Crystal record: Li3RuCo2O6 (C2/m)

The starting structure is Materials Project mp-1222636.

Method
VASP relaxed the atoms and the lattice in PBE+U, with PBE PAW potentials (Li_sv, O, Co, Ru_pv), a 520 eV cutoff, Gaussian smearing of 0.05 eV, U = 3.32 eV on Co d and 5×5×3 k-points along the computed cell's own vectors. r2SCAN was run once at that geometry, with no U, from the same starting spins. The spins are collinear and spin–orbit coupling is left out, so no moment has an orbital part. An atom's moment is the part within a sphere round it, so the atoms' moments needn't add up to the cell's. In a test, such moments on V to Ni lay typically 0.2 to 0.4 μB from measured ordered moments. In a test, a search of spin orders like the one below ended with antiparallel spins for three in four known antiferromagnets, and with parallel ones for seven in eight ferromagnets.

Computing times, on virtual CPUs of a shared Intel Xeon server
Method | k-points | Work | Runs | Total CPU time
PBE+U (VASP) | 5×5×3 | 1 cell of 24 atoms, relaxed | 16 | 13 h
r2SCAN (VASP) | 5×5×3 | 1 cell of 24 atoms, fixed geometry | 1 | 7.4 h
A total includes any relaxation, mostly from another method's geometry, and further runs for band edges, spin states, other properties or references, whose cells and meshes can differ.

The PBE+U formation energy is against the pure elements, each relaxed by the same method but with no U on Co. It includes the fitted corrections of Wang et al. (2021) that the Materials Project uses: −0.687 eV for each O and −1.638 eV for each Co. In a test on known compounds, such values lay typically 0.05 eV per atom from measured enthalpies, and over 0.18 in one case of ten. It doesn't show whether the crystal is stable against other compounds.

Structure
The crystal is monoclinic (C2/m). Its 24-atom cell in extended XYZ format, in Å:
24
Lattice="2.6028 -4.499 -0.0064 2.6028 4.499 -0.0064 -1.6763 0 9.6449" pbc="T T T"
Li 1.301 -2.249 -0.003
Li 0.463 2.249 4.819
Li 3.066 0.761 4.813
Li 1.301 0.761 -0.003
Li 3.904 -0.761 -0.01
Li 0.463 -0.761 4.819
O 3.133 -2.249 1.302
O 2.295 2.249 6.125
O 1.235 -2.249 3.508
O 0.396 2.249 8.33
O 0.396 -0.824 1.283
O 2.161 -0.824 6.099
O 2.999 0.824 1.277
O -0.442 0.824 6.106
O 1.368 0.824 3.533
O 3.133 0.824 8.349
O 3.971 -0.824 3.527
O 0.53 -0.824 8.355
Co 1.346 3.752 7.227
Co 2.184 -3.752 2.405
Co 2.184 -0.747 2.405
Co 1.346 0.747 7.227
Ru 1.346 -2.249 7.227
Ru 2.184 2.249 2.405

Spin moments in μB, in the same order of atoms:
PBE+U: 0.00 0.00 0.00 0.00 0.00 0.00 0.04 −0.04 0.04 −0.04 0.03 −0.03 0.03 −0.03 0.03 −0.03 0.03 −0.03 2.61 −2.61 −2.61 2.61 −1.89 1.89
r2SCAN: 0.00 0.00 0.00 0.00 0.00 0.00 0.01 −0.01 0.01 −0.01 0.00 0.00 0.00 0.00 0.00 0.00 0.00 0.00 2.55 −2.55 −2.55 2.55 −1.96 1.96

Results
Property | Method and value
Net spin moment of the 24-atom cell | PBE+U gives 0.00 μB, r2SCAN gives 0.00 μB
Formation energy | PBE+U gives −1.752 eV/atom
Volume | PBE+U gives 9.41 Å³ per atom

In PBE+U the state given has antiparallel spins that cancel, and a gap at the computed k-points. Its spins started with sizes of 4 μB on Co and 2 μB on Ru. The crystal was first relaxed from a start with parallel spins, and two other patterns of signs were then tried at that geometry. The lower lay 49 meV per atom of Co or Ru below the first state, so it was relaxed in its turn and is the one given. The first had parallel spins, with a net moment of 18.00 μB for this cell. An order that wasn't tried may lie lower. The relaxation kept the symmetry of the atoms and their starting spins. Any distortions of under 0.02 Å were then averaged out. The crystal started in the space group C2/c and ended in C2/m. That change may belong to this one state at 0 K, and need not be seen in a sample.